Relaxed structures: NiAg3

Films of NiAg3 with (111) faces were cut to different thicknesses. Each has the bulk's composition, and bare surfaces. The in-plane lattice was held at the bulk's, and all atoms relaxed.

The (111) surface of NiAg3 (Pm-3m), 4.5 Å film, relaxed in PBEsol (VASP):
8
Lattice="5.5406 0 0 -2.7703 4.7983 0 0 0 15.262" pbc="T T F"
Ag 0 1.598 6.443
Ag -1.386 3.999 6.443
Ag 1.386 3.999 6.443
Ni 2.77 1.599 6.748
Ni 0 3.199 8.514
Ag 1.384 0.799 8.819
Ag 4.157 0.799 8.819
Ag 2.77 3.2 8.819

The (111) surface of NiAg3 (Pm-3m), 6.8 Å film, relaxed in PBEsol (VASP):
12
Lattice="5.5406 0 0 -2.7703 4.7983 0 0 0 17.524" pbc="T T F"
Ag 0 1.615 6.48
Ag -1.371 3.991 6.48
Ag 1.371 3.991 6.48
Ni 2.77 1.599 6.645
Ag 1.385 0.8 8.762
Ag 4.155 0.8 8.762
Ni 0 3.199 8.762
Ag 2.77 3.199 8.762
Ni 0 0 10.879
Ag -1.371 2.407 11.044
Ag 1.371 2.407 11.044
Ag 0 4.782 11.044

The (111) surface of NiAg3 (Pm-3m), 9.0 Å film, relaxed in PBEsol (VASP):
16
Lattice="5.5406 0 0 -2.7703 4.7983 0 0 0 19.7859" pbc="T T F"
Ag 0 1.614 6.477
Ag -1.372 3.991 6.477
Ag 1.372 3.991 6.477
Ni 2.77 1.599 6.671
Ni 0 3.199 8.733
Ag 1.374 0.793 8.772
Ag 4.166 0.793 8.772
Ag 2.77 3.211 8.772
Ag -1.374 2.405 11.014
Ag 1.374 2.405 11.014
Ag 0 4.786 11.014
Ni 0 0 11.053
Ni 2.77 1.599 13.115
Ag 0 1.584 13.309
Ag -1.398 4.006 13.309
Ag 1.398 4.006 13.309

The (111) surface of NiAg3 (Pm-3m), 11.3 Å film, relaxed in PBEsol (VASP):
20
Lattice="5.5406 0 0 -2.7703 4.7983 0 0 0 22.0479" pbc="T T F"
Ag 0 1.615 6.478
Ag -1.372 3.991 6.478
Ag 1.372 3.991 6.478
Ni 2.77 1.599 6.659
Ni 0 3.199 8.74
Ag 1.377 0.795 8.769
Ag 4.163 0.795 8.769
Ag 2.77 3.208 8.769
Ni 0 0 11.024
Ag 2.77 0 11.024
Ag -1.385 2.399 11.024
Ag 1.385 2.399 11.024
Ag 0 1.59 13.279
Ni 2.77 1.599 13.308
Ag -1.393 4.003 13.279
Ag 1.393 4.003 13.279
Ni 0 3.199 15.389
Ag 1.398 0.807 15.57
Ag 4.142 0.807 15.57
Ag 2.77 3.184 15.57
